Tetragonal CdTiPt6 from first principles

This crystal was modelled from MgTiPt6 (P4/mmm) by replacing Mg by Cd.

Structure relaxed by r2SCAN in the program VASP. Relaxed separately: PBEsol (VASP) and the machine-learned potential PET-OMat-S.

Computing times, on virtual CPUs of a shared Intel Xeon server
Method | k-points | One run
r2SCAN (VASP) | 10×10×5 | not given
r2SCAN (GPAW) | 10×10×5 | 3.9 min on 8 CPUs
PBEsol (VASP) | 10×10×5 | not given
rMS-RPBEl (VASP) | 10×10×5 | not given
PET-OMat-S | n/a | under 1 s on 1 CPU
One run is the wall time to compute the 8-atom cell from scratch, at fixed geometry with those k-points, plus any analysis of its bands, orbitals and charges, which differs between methods.

The density of states is a broadened average over interpolated bands, and can be 20% or more from the value at the Fermi level itself.

The crystal is tetragonal (P4/mmm). Its primitive cell in JSON:
{"lattice_angstrom": [[3.9699, 0.0, 0.0], [0.0, 3.9699, 0.0], [0.0, 0.0, 7.9044]], "species": ["Cd", "Ti", "Pt", "Pt", "Pt", "Pt", "Pt", "Pt"], "fractional": [[0.0, 0.0, 0.0], [0.0, 0.0, 0.5], [0.5, 0.5, 0.0], [0.5, 0.5, 0.5], [0.0, 0.5, 0.262], [0.0, 0.5, 0.738], [0.5, 0.0, 0.262], [0.5, 0.0, 0.738]]}

Method | Formation energy (eV/atom) | Volume per atom (Å³) | Bulk modulus (GPa) | Density of states at E_F (states/eV per atom)
r2SCAN | −0.638 | 15.57 | n/a | 0.68
PBEsol | −0.591 | 15.24 | n/a | 0.70
PET-OMat-S | −0.582 | 15.86 | 201 | n/a

It has no band gap in r2SCAN, and the states at the Fermi level are mainly Pt d.

At 0 K, PET-OMat-S finds no imaginary vibration in a supercell of 32 atoms.